Computed properties of CuInSbSe4 (Imma)

This crystal was modelled from AgInSbS4 (Imma) by replacing Ag by Cu, then replacing S by Se.

Method
We optimised the atoms and lattice with plane-wave r2SCAN in our DFT code, keeping the symmetry. For comparison we relaxed it with the hybrid HSE06 (our DFT code), PBEsol (our DFT code) and the machine-learned potential SevenNet-0.

Computing times, on virtual CPUs of a shared AMD EPYC server
Method | k-points | One run
r2SCAN (our DFT code) | 6×6×6 | 1.9 min on 2 CPUs
PBEsol (our DFT code) | 6×6×6 | 1.9 min on 1 CPU
r2SCAN+D4 (our DFT code) | 6×6×6 | 80 s on 2 CPUs
HSE06 (our DFT code) | 6×6×6 | 72 s on 16 CPUs
HSE06 (VASP) | 6×6×6 | not given
SevenNet-0 | n/a | under 1 s on 1 CPU
One run is the wall time to compute the 14-atom cell from scratch, at fixed geometry with those k-points, plus any analysis of its bands, orbitals and charges, which differs between methods. HSE06 (VASP) takes its exact exchange from every second k-point along each axis.

HSE06 tends to make a metal's bands too wide and its moments too large, so a GGA is often nearer to measurement. The density of states is a broadened average over interpolated bands, and can be 20% or more from the value at the Fermi level itself.

Structure
Orthorhombic, Imma (No. 74), with a = 7.771 Å, b = 7.860 Å, c = 11.295 Å
Se 8h (0, 0.507, 0.2483), 8i (0.245, 1/4, 0.0038)
Cu 4e (0, 1/4, 0.6190)
In 4a (0, 0, 0)
Sb 4c (1/4, 1/4, 1/4)

Properties
Formation energy (eV/atom): r2SCAN gives −0.379, HSE06 gives −0.353, PBEsol gives −0.283, SevenNet-0 gives −0.296
Volume per atom (Å³): r2SCAN gives 24.64, HSE06 gives 24.65, PBEsol gives 24.09, SevenNet-0 gives 25.51
Bulk modulus (GPa): r2SCAN gives 64, PBEsol gives 66, SevenNet-0 gives 51
Density of states within 0.4 eV of E_F (states/eV per atom): r2SCAN gives 0.33, HSE06 gives 0.24, PBEsol gives 0.38
Shear modulus (GPa): r2SCAN gives 23, PBEsol gives 20, SevenNet-0 gives 7
Debye temperature from elasticity (K): r2SCAN gives 225, PBEsol gives 210, SevenNet-0 gives 129
Highest phonon at Γ (cm⁻¹): PBEsol gives 222, SevenNet-0 gives 168

It has no band gap in r2SCAN. It has none in HSE06 either.

Stability
At 0 K, PBEsol finds no imaginary vibration at the zone centre, though SevenNet-0 finds a vibration that is very soft or unstable.